Relaxed structures: Pd5Pt

In Pd5Pt, every Pd atom was replaced by Rh or Au. Each began in the structure of Pd5Pt, and the atoms and the lattice relaxed within its symmetry.

Pd5Pt (P-62m), relaxed in r2SCAN (our DFT code):
{"group": "P-62m", "cell": {"a": 4.745, "c": 4.627}, "sites": [["Pd", "2c", "1/3", "2/3", 0], ["Pd", "3g", 0, 0.3309, 0.5], ["Pt", "1a", 0, 0, 0]]}

Pd5Pt (P-62m), relaxed in r2SCAN-L (VASP):
{"group": "P-62m", "cell": {"a": 4.789, "c": 4.652}, "sites": [["Pd", "2c", "1/3", "2/3", 0], ["Pd", "3g", 0, 0.331, 0.5], ["Pt", "1a", 0, 0, 0]]}

Pd5Pt (P-62m), relaxed in r2SCAN+SOC (our DFT code):
{"group": "P-62m", "cell": {"a": 4.757, "c": 4.606}, "sites": [["Pd", "2c", "1/3", "2/3", 0], ["Pd", "3g", 0, 0.3308, 0.5], ["Pt", "1a", 0, 0, 0]]}

Pd5Pt (P-62m), relaxed in HSE12s (our DFT code):
{"group": "P-62m", "cell": {"a": 4.703, "c": 4.682}, "sites": [["Pd", "2c", "1/3", "2/3", 0], ["Pd", "3g", 0, 0.3315, 0.5], ["Pt", "1a", 0, 0, 0]]}

Rh5Pt (P-62m), relaxed in r2SCAN-L (VASP):
{"group": "P-62m", "cell": {"a": 4.728, "c": 4.455}, "sites": [["Pt", "1a", 0, 0, 0], ["Rh", "2c", "1/3", "2/3", 0], ["Rh", "3g", 0, 0.3365, 0.5]]}

Rh5Pt (P-62m), relaxed in r2SCAN+SOC (our DFT code):
{"group": "P-62m", "cell": {"a": 4.692, "c": 4.419}, "sites": [["Pt", "1a", 0, 0, 0], ["Rh", "2c", "1/3", "2/3", 0], ["Rh", "3g", 0, 0.3363, 0.5]]}

Rh5Pt (P-62m), relaxed in HSE06 (our DFT code):
{"group": "P-62m", "cell": {"a": 4.636, "c": 4.451}, "sites": [["Pt", "1a", 0, 0, 0], ["Rh", "2c", "1/3", "2/3", 0], ["Rh", "3g", 0, 0.3406, 0.5]]}

Rh5Pt (P-62m), relaxed in HSE12s (our DFT code):
{"group": "P-62m", "cell": {"a": 4.589, "c": 4.535}, "sites": [["Pt", "1a", 0, 0, 0], ["Rh", "2c", "1/3", "2/3", 0], ["Rh", "3g", 0, 0.3419, 0.5]]}

Au5Pt (P-62m), relaxed in r2SCAN-L (VASP):
{"group": "P-62m", "cell": {"a": 5.014, "c": 4.865}, "sites": [["Au", "2c", "1/3", "2/3", 0], ["Au", "3g", 0, 0.3278, 0.5], ["Pt", "1a", 0, 0, 0]]}

Au5Pt (P-62m), relaxed in r2SCAN+SOC (our DFT code):
{"group": "P-62m", "cell": {"a": 4.946, "c": 4.817}, "sites": [["Au", "2c", "1/3", "2/3", 0], ["Au", "3g", 0, 0.3281, 0.5], ["Pt", "1a", 0, 0, 0]]}

Au5Pt (P-62m), relaxed in HSE06 (our DFT code):
{"group": "P-62m", "cell": {"a": 4.949, "c": 4.85}, "sites": [["Au", "2c", "1/3", "2/3", 0], ["Au", "3g", 0, 0.3285, 0.5], ["Pt", "1a", 0, 0, 0]]}

Au5Pt (P-62m), relaxed in HSE12s (our DFT code):
{"group": "P-62m", "cell": {"a": 4.956, "c": 4.84}, "sites": [["Au", "2c", "1/3", "2/3", 0], ["Au", "3g", 0, 0.3284, 0.5], ["Pt", "1a", 0, 0, 0]]}

Rh5Pt (P-62m), held on the lattice of Pd5Pt, relaxed in r2SCAN (our DFT code):
{"group": "P-62m", "cell": {"a": 4.745, "c": 4.627}, "sites": [["Pt", "1a", 0, 0, 0], ["Rh", "2c", "1/3", "2/3", 0], ["Rh", "3g", 0, 0.3359, 0.5]]}

Rh5Pt (P-62m), held on the lattice of Pd5Pt, relaxed in PBEsol (our DFT code):
{"group": "P-62m", "cell": {"a": 4.715, "c": 4.575}, "sites": [["Pt", "1a", 0, 0, 0], ["Rh", "2c", "1/3", "2/3", 0], ["Rh", "3g", 0, 0.3357, 0.5]]}

Rh5Pt (P-62m), held on the lattice of Pd5Pt, relaxed in r2SCAN-L (VASP):
{"group": "P-62m", "cell": {"a": 4.789, "c": 4.652}, "sites": [["Pt", "1a", 0, 0, 0], ["Rh", "2c", "1/3", "2/3", 0], ["Rh", "3g", 0, 0.336, 0.5]]}

Rh5Pt (P-62m), held on the lattice of Pd5Pt, relaxed in r2SCAN+SOC (our DFT code):
{"group": "P-62m", "cell": {"a": 4.757, "c": 4.606}, "sites": [["Pt", "1a", 0, 0, 0], ["Rh", "2c", "1/3", "2/3", 0], ["Rh", "3g", 0, 0.3359, 0.5]]}

Rh5Pt (P-62m), held on the lattice of Pd5Pt, relaxed in HSE06 (our DFT code):
{"group": "P-62m", "cell": {"a": 4.714, "c": 4.673}, "sites": [["Pt", "1a", 0, 0, 0], ["Rh", "2c", "1/3", "2/3", 0], ["Rh", "3g", 0, 0.3525, 0.5]]}

Rh5Pt (P-62m), held on the lattice of Pd5Pt, relaxed in HSE12s (our DFT code):
{"group": "P-62m", "cell": {"a": 4.703, "c": 4.682}, "sites": [["Pt", "1a", 0, 0, 0], ["Rh", "2c", "1/3", "2/3", 0], ["Rh", "3g", 0, 0.3206, 0.5]]}
